Orthorhombic V3Mo2Ru from first principles

The starting structure is a calculated one from the Alexandria database (agm005708634).

We optimised the atoms and lattice with plane-wave r2SCAN in our DFT code, keeping the symmetry. We then ran the hybrid HSE06 (our DFT code) on the result. For comparison we relaxed it with PBEsol (our DFT code) and the machine-learned potential PET-MAD-S 1.6.

Computing times, on virtual CPUs of a shared Intel Xeon server
Method | k-points | One run
r2SCAN (our DFT code) | 9×9×6 | 2.1 min on 2 CPUs
r2SCAN (VASP) | 9×9×6 | not given
PBEsol (our DFT code) | 9×9×6 | 2.6 min on 1 CPU
r2SCAN+D3(BJ)-ATM (our DFT code) | 9×9×6 | 81 s on 2 CPUs
HSE06 (our DFT code) | 9×9×6 | 95 s on 16 CPUs
PET-MAD-S 1.6 | n/a | under 1 s on 1 CPU
One run is the wall time to compute the 12-atom cell from scratch, at fixed geometry with those k-points, plus any analysis of its bands, orbitals and charges, which differs between methods.

HSE06 tends to make a metal's bands too wide and its moments too large, so a GGA is often nearer to measurement. The density of states is a broadened average over interpolated bands, and can be 20% or more from the value at the Fermi level itself.

The crystal is orthorhombic, Cmmm (No. 65), with a = 4.289 Å, b = 12.867 Å, c = 6.071 Å. Its sites are V 4k (0, 0, 0.251), 8n (0, 0.3328, 0.250); Mo 2b (0, 1/2, 0), 2c (0, 1/2, 1/2), 4i (0, 0.1673, 0); Ru 4j (0, 0.1678, 1/2).

Property | r2SCAN | HSE06 | PBEsol | PET-MAD-S 1.6
Formation energy (eV/atom) | −0.260 | n/a | −0.226 | −0.266
Volume per atom (Å³) | 13.96 | n/a | 13.69 | 13.95
Bulk modulus (GPa) | n/a | n/a | 256 | 177
Density of states within 0.4 eV of E_F (states/eV per atom) | 0.57 | 0.43 | 0.63 | n/a
Shear modulus (GPa) | n/a | n/a | 106 | 88
Debye temperature from elasticity (K) | n/a | n/a | 478 | 434
Highest phonon at Γ (cm⁻¹) | n/a | n/a | 328 | 301

It has no band gap in r2SCAN, and the states at the Fermi level are mainly V d and Mo d. It has none in HSE06 either.

At 0 K, PBEsol finds no imaginary vibration at the zone centre.